Relaxed structures: Mg2Sc2Pt3

Films of Mg2Sc2Pt3 were cut with (11-20) or (10-11) faces. Each has the bulk's composition, and bare surfaces. Indices refer to the conventional cell of the ordered crystal (R-3m). The in-plane lattice was held at the bulk's, and all atoms relaxed.

The (11-20) surface of Mg2Sc2Pt3 (R-3m), 9.1 Å film, relaxed in r2SCAN:
28
Lattice="7.6305 -0.0001 0 -2.7405 7.4314 0 0 0 19.8228" pbc="T T F"
Mg 3.652 2.845 6.411
Mg 1.238 4.586 6.411
Sc 6.249 0.895 6.505
Sc -1.359 6.537 6.505
Pt 1.13 1.836 6.619
Pt -1.37 3.716 6.65
Pt 3.76 5.596 6.619
Mg 2.634 0.977 8.73
Pt 5.139 1.853 8.73
Pt -0.249 5.578 8.73
Mg 2.256 6.454 8.73
Pt 0 0 8.756
Sc 0.09 2.861 8.8
Sc 4.8 4.57 8.8
Sc 6.17 0.854 11.023
Sc -1.28 6.577 11.023
Pt 1.122 1.863 11.093
Mg 3.626 2.739 11.093
Pt -1.37 3.716 11.067
Mg 1.264 4.693 11.093
Pt 3.768 5.569 11.093
Pt 0 0 13.173
Pt 5.131 1.88 13.204
Pt -0.241 5.551 13.204
Sc 0.011 2.821 13.318
Sc 4.879 4.61 13.318
Mg 2.608 0.871 13.411
Mg 2.282 6.561 13.411

The (11-20) surface of Mg2Sc2Pt3 (R-3m), 9.1 Å film, relaxed in PBEsol:
28
Lattice="7.591 0.0005 0 -2.7257 7.3914 0 0 0 19.8228" pbc="T T F"
Mg 3.63 2.817 6.425
Mg 1.236 4.575 6.425
Sc 6.21 0.884 6.512
Sc -1.345 6.507 6.512
Pt 1.096 1.826 6.634
Pt 3.769 5.566 6.634
Pt -1.363 3.696 6.672
Mg 2.623 0.976 8.738
Pt 5.136 1.847 8.734
Pt -0.271 5.545 8.734
Mg 2.242 6.416 8.738
Pt 0 0 8.754
Sc 0.095 2.852 8.808
Sc 4.771 4.54 8.808
Sc 6.133 0.844 11.015
Sc -1.268 6.548 11.015
Pt 1.092 1.849 11.089
Mg 3.605 2.72 11.085
Pt -1.363 3.696 11.069
Mg 1.26 4.672 11.085
Pt 3.773 5.542 11.089
Pt 0 0 13.151
Pt 5.132 1.87 13.189
Pt -0.267 5.522 13.189
Sc 0.018 2.812 13.31
Sc 4.847 4.58 13.31
Mg 2.598 0.879 13.398
Mg 2.267 6.513 13.398

The (10-11) surface of Mg2Sc2Pt3 (R-3m), 11.6 Å film, relaxed in r2SCAN:
21
Lattice="7.6305 -0.0001 0 -1.3702 4.3629 0 0 0 23.7179" pbc="T T F"
Sc 5.091 3.996 6.607
Pt 1.211 0.38 7.238
Mg 3.732 1.172 7.523
Pt 6.293 1.977 7.91
Mg 1.311 2.808 8.235
Pt 3.854 3.607 8.885
Sc 0.223 0.07 9.555
Sc 4.902 1.54 10.328
Pt -0.226 2.326 10.954
Mg 2.277 3.112 11.208
Pt 4.89 3.932 11.859
Mg 1.242 0.39 12.509
Pt 3.745 1.176 12.764
Sc 6.248 1.962 13.39
Sc 3.297 3.432 14.163
Pt 5.926 4.258 14.833
Mg 2.209 0.694 15.483
Pt 4.857 1.525 15.808
Mg -0.212 2.33 16.195
Pt 2.308 3.122 16.48
Sc 4.689 3.869 17.111

The (10-11) surface of Mg2Sc2Pt3 (R-3m), 11.6 Å film, relaxed in PBEsol:
21
Lattice="7.591 0.0004 0 -1.3629 4.3394 0 0 0 23.7179" pbc="T T F"
Sc 5.057 3.972 6.626
Pt 1.182 0.371 7.258
Mg 3.71 1.165 7.531
Pt 6.273 1.97 7.938
Mg 1.311 2.796 8.275
Pt 3.859 3.596 8.905
Sc 0.219 0.069 9.567
Sc 4.867 1.528 10.332
Pt -0.244 2.307 10.955
Mg 2.264 3.095 11.215
Pt 4.865 3.912 11.859
Mg 1.238 0.389 12.503
Pt 3.745 1.176 12.763
Sc 6.226 1.955 13.386
Sc 3.283 3.415 14.15
Pt 5.871 4.228 14.813
Mg 2.191 0.688 15.443
Pt 4.82 1.514 15.78
Mg -0.208 2.318 16.187
Pt 2.32 3.112 16.46
Sc 4.673 3.851 17.092
